Relaxed structures: Fe4B3

Shear strain was applied to Fe4B3 between [001] and [010]. The strain is the decrease of the right angle between them, in hundredths of a radian. Only the atoms relaxed in the strained cells.

Fe4B3 (C2/c), +1.5% shear strain between [001] and [010], spin-polarized, relaxed in PBEsol (VASP):
{"group": "P-1", "cell": {"a": 4.014, "b": 4.026, "c": 7.54, "alpha": 80.76, "beta": 81.8, "gamma": 75.54}, "sites": [["B", "2i", 0.0709, 0.9281, 0.2498], ["B", "2i", 0.1477, 0.3167, 0.5543], ["B", "2i", 0.3176, 0.1477, 0.0542], ["Fe", "2i", 0.2046, 0.7075, 0.9706], ["Fe", "2i", 0.2241, 0.3746, 0.2803], ["Fe", "2i", 0.2936, 0.7947, 0.5283], ["Fe", "2i", 0.3765, 0.228, 0.7805]]}

Fe4B3 (C2/c), +3% shear strain between [001] and [010], spin-polarized, relaxed in PBEsol (VASP):
{"group": "P-1", "cell": {"a": 4.009, "b": 4.031, "c": 7.54, "alpha": 80.24, "beta": 82.32, "gamma": 75.54}, "sites": [["B", "2i", 0.0707, 0.9273, 0.2495], ["B", "2i", 0.1479, 0.3161, 0.5544], ["B", "2i", 0.318, 0.1478, 0.0541], ["Fe", "2i", 0.2043, 0.7081, 0.9703], ["Fe", "2i", 0.2223, 0.3733, 0.2802], ["Fe", "2i", 0.2941, 0.7943, 0.5275], ["Fe", "2i", 0.3773, 0.2304, 0.7806]]}

Fe4B3 (C2/c), +4.5% shear strain between [001] and [010], spin-polarized, relaxed in PBEsol (VASP):
{"group": "P-1", "cell": {"a": 4.003, "b": 4.037, "c": 7.542, "alpha": 79.72, "beta": 82.84, "gamma": 75.55}, "sites": [["B", "2i", 0.0709, 0.9262, 0.2492], ["B", "2i", 0.1481, 0.3154, 0.5546], ["B", "2i", 0.3184, 0.148, 0.0541], ["Fe", "2i", 0.2041, 0.7088, 0.97], ["Fe", "2i", 0.2207, 0.3719, 0.2802], ["Fe", "2i", 0.2947, 0.7938, 0.5266], ["Fe", "2i", 0.3777, 0.2329, 0.7809]]}
